Relaxed structures: RuCu3Al3

A uniaxial stress strained RuCu3Al3 along [11-20]. Positive strain is tensile. The atoms and the rest of the lattice relaxed, so that the only stress is the imposed one.

RuCu3Al3 (R3m), -1% uniaxial strain along [11-20], relaxed in r2SCAN:
{"group": "Cm", "cell": {"a": 4.813, "b": 2.734, "c": 14.264, "beta": 95.99}, "sites": [["Al", "2a", 0.2859, 0, 0.8574], ["Al", "2a", 0.3551, 0.5, 0.5736], ["Al", "2a", 0.429, 0, 0.2831], ["Cu", "2a", 0.0011, 0, 0.0016], ["Cu", "2a", 0.1416, 0, 0.4273], ["Cu", "2a", 0.2171, 0.5, 0.1414], ["Ru", "2a", 0.0703, 0.5, 0.7155]]}

RuCu3Al3 (R3m), -1% uniaxial strain along [11-20], relaxed in PBEsol:
{"group": "Cm", "cell": {"a": 4.8, "b": 2.728, "c": 14.223, "beta": 96.09}, "sites": [["Al", "2a", 0.2861, 0, 0.8582], ["Al", "2a", 0.3552, 0.5, 0.5729], ["Al", "2a", 0.429, 0, 0.2829], ["Cu", "2a", 0.001, 0, 0.002], ["Cu", "2a", 0.1417, 0, 0.4271], ["Cu", "2a", 0.2167, 0.5, 0.1413], ["Ru", "2a", 0.0704, 0.5, 0.7155]]}

RuCu3Al3 (R3m), -1% uniaxial strain along [11-20], relaxed in HISS:
{"group": "Cm", "cell": {"a": 4.829, "b": 2.749, "c": 14.362, "beta": 95.97}, "sites": [["Al", "2a", 0.2821, 0, 0.8514], ["Al", "2a", 0.3578, 0.5, 0.5796], ["Al", "2a", 0.4296, 0, 0.284], ["Cu", "2a", 0.0009, 0, 0.999], ["Cu", "2a", 0.1422, 0, 0.4294], ["Cu", "2a", 0.2178, 0.5, 0.1413], ["Ru", "2a", 0.0696, 0.5, 0.7154]]}

RuCu3Al3 (R3m), -1% uniaxial strain along [11-20], relaxed in HSE06:
{"group": "Cm", "cell": {"a": 4.852, "b": 2.76, "c": 14.358, "beta": 96.07}, "sites": [["Al", "2a", 0.2824, 0, 0.8519], ["Al", "2a", 0.3573, 0.5, 0.579], ["Al", "2a", 0.4298, 0, 0.2839], ["Cu", "2a", 0.0007, 0, 0.9991], ["Cu", "2a", 0.1425, 0, 0.4293], ["Cu", "2a", 0.2178, 0.5, 0.1413], ["Ru", "2a", 0.0695, 0.5, 0.7154]]}

RuCu3Al3 (R3m), +1% uniaxial strain along [11-20], relaxed in r2SCAN:
{"group": "Cm", "cell": {"a": 4.751, "b": 2.789, "c": 14.258, "beta": 96.94}, "sites": [["Al", "2a", 0.0735, 0.5, 0.7169], ["Al", "2a", 0.139, 0, 0.4262], ["Al", "2a", 0.2144, 0.5, 0.1427], ["Cu", "2a", 0.0007, 0, 0.9984], ["Cu", "2a", 0.2898, 0, 0.8587], ["Cu", "2a", 0.3561, 0.5, 0.5726], ["Ru", "2a", 0.4264, 0, 0.2845]]}

RuCu3Al3 (R3m), +1% uniaxial strain along [11-20], relaxed in HISS:
{"group": "Cm", "cell": {"a": 4.787, "b": 2.805, "c": 14.352, "beta": 96.97}, "sites": [["Al", "2a", 0.0732, 0.5, 0.7161], ["Al", "2a", 0.1383, 0, 0.4202], ["Al", "2a", 0.2144, 0.5, 0.1488], ["Cu", "2a", 0.0026, 0, 0.001], ["Cu", "2a", 0.2904, 0, 0.8587], ["Cu", "2a", 0.3549, 0.5, 0.5706], ["Ru", "2a", 0.4261, 0, 0.2846]]}

RuCu3Al3 (R3m), +1% uniaxial strain along [11-20], relaxed in HSE06:
{"group": "Cm", "cell": {"a": 4.804, "b": 2.816, "c": 14.346, "beta": 96.91}, "sites": [["Al", "2a", 0.0734, 0.5, 0.7161], ["Al", "2a", 0.1383, 0, 0.4208], ["Al", "2a", 0.2145, 0.5, 0.1482], ["Cu", "2a", 0.0021, 0, 0.0009], ["Cu", "2a", 0.2903, 0, 0.8588], ["Cu", "2a", 0.3553, 0.5, 0.5707], ["Ru", "2a", 0.4262, 0, 0.2846]]}

RuCu3Al3 (R3m), +2% uniaxial strain along [11-20], relaxed in r2SCAN:
{"group": "Cm", "cell": {"a": 4.721, "b": 2.816, "c": 14.255, "beta": 97.48}, "sites": [["Al", "2a", 0.0745, 0.5, 0.7169], ["Al", "2a", 0.136, 0, 0.4262], ["Al", "2a", 0.2146, 0.5, 0.1427], ["Cu", "2a", 0.0026, 0, 0.9984], ["Cu", "2a", 0.2936, 0, 0.8587], ["Cu", "2a", 0.3541, 0.5, 0.5726], ["Ru", "2a", 0.4246, 0, 0.2845]]}

RuCu3Al3 (R3m), +2% uniaxial strain along [11-20], relaxed in PBEsol:
{"group": "Cm", "cell": {"a": 4.72, "b": 2.811, "c": 14.189, "beta": 97.25}, "sites": [["Al", "2a", 0.0746, 0.5, 0.7171], ["Al", "2a", 0.1371, 0, 0.4267], ["Al", "2a", 0.2143, 0.5, 0.1421], ["Cu", "2a", 0.0012, 0, 0.9981], ["Cu", "2a", 0.2924, 0, 0.8588], ["Cu", "2a", 0.3551, 0.5, 0.5728], ["Ru", "2a", 0.4253, 0, 0.2844]]}

RuCu3Al3 (R3m), +2% uniaxial strain along [11-20], relaxed in HISS:
{"group": "Cm", "cell": {"a": 4.751, "b": 2.832, "c": 14.37, "beta": 97.97}, "sites": [["Al", "2a", 0.074, 0.5, 0.7161], ["Al", "2a", 0.1363, 0, 0.4201], ["Al", "2a", 0.2112, 0.5, 0.1487], ["Cu", "2a", 0.0084, 0, 0.0013], ["Cu", "2a", 0.2971, 0, 0.8588], ["Cu", "2a", 0.3499, 0.5, 0.5704], ["Ru", "2a", 0.423, 0, 0.2846]]}

RuCu3Al3 (R3m), +2% uniaxial strain along [11-20], relaxed in HSE06:
{"group": "Cm", "cell": {"a": 4.77, "b": 2.844, "c": 14.352, "beta": 97.67}, "sites": [["Al", "2a", 0.0744, 0.5, 0.7162], ["Al", "2a", 0.1358, 0, 0.4209], ["Al", "2a", 0.2123, 0.5, 0.148], ["Cu", "2a", 0.0065, 0, 0.0011], ["Cu", "2a", 0.2963, 0, 0.8589], ["Cu", "2a", 0.3513, 0.5, 0.5705], ["Ru", "2a", 0.4234, 0, 0.2845]]}

RuCu3Al3 (R3m), +2% uniaxial strain along [11-20], other dimensions held, relaxed in r2SCAN:
{"group": "Cm", "cell": {"a": 4.783, "b": 2.816, "c": 14.26, "beta": 96.42}, "sites": [["Al", "2a", 0.2839, 0, 0.8566], ["Al", "2a", 0.3629, 0.5, 0.5745], ["Al", "2a", 0.4263, 0, 0.2831], ["Cu", "2a", 0.1441, 0, 0.4276], ["Cu", "2a", 0.21, 0.5, 0.1412], ["Cu", "2a", 0.499, 0.5, 0.0014], ["Ru", "2a", 0.0737, 0.5, 0.7156]]}

RuCu3Al3 (R3m), +2% uniaxial strain along [11-20], other dimensions held, relaxed in PBEsol:
{"group": "Cm", "cell": {"a": 4.773, "b": 2.811, "c": 14.212, "beta": 96.43}, "sites": [["Al", "2a", 0.2845, 0, 0.8573], ["Al", "2a", 0.3625, 0.5, 0.5739], ["Al", "2a", 0.426, 0, 0.283], ["Cu", "2a", 0.1438, 0, 0.4273], ["Cu", "2a", 0.2099, 0.5, 0.1411], ["Cu", "2a", 0.4995, 0.5, 0.0018], ["Ru", "2a", 0.0737, 0.5, 0.7156]]}

RuCu3Al3 (R3m), +2% uniaxial strain along [11-20], other dimensions held, relaxed in HISS:
{"group": "Cm", "cell": {"a": 4.81, "b": 2.832, "c": 14.357, "beta": 96.41}, "sites": [["Al", "2a", 0.2833, 0, 0.8507], ["Al", "2a", 0.3648, 0.5, 0.5804], ["Al", "2a", 0.426, 0, 0.2839], ["Cu", "2a", 0.1444, 0, 0.4295], ["Cu", "2a", 0.2092, 0.5, 0.1412], ["Cu", "2a", 0.498, 0.5, 0.9988], ["Ru", "2a", 0.0742, 0.5, 0.7155]]}

RuCu3Al3 (R3m), +2% uniaxial strain along [11-20], other dimensions held, relaxed in HSE06:
{"group": "Cm", "cell": {"a": 4.829, "b": 2.844, "c": 14.352, "beta": 96.44}, "sites": [["Al", "2a", 0.2836, 0, 0.8513], ["Al", "2a", 0.3646, 0.5, 0.5798], ["Al", "2a", 0.4258, 0, 0.2839], ["Cu", "2a", 0.1441, 0, 0.4295], ["Cu", "2a", 0.2092, 0.5, 0.1411], ["Cu", "2a", 0.4983, 0.5, 0.9989], ["Ru", "2a", 0.0743, 0.5, 0.7155]]}
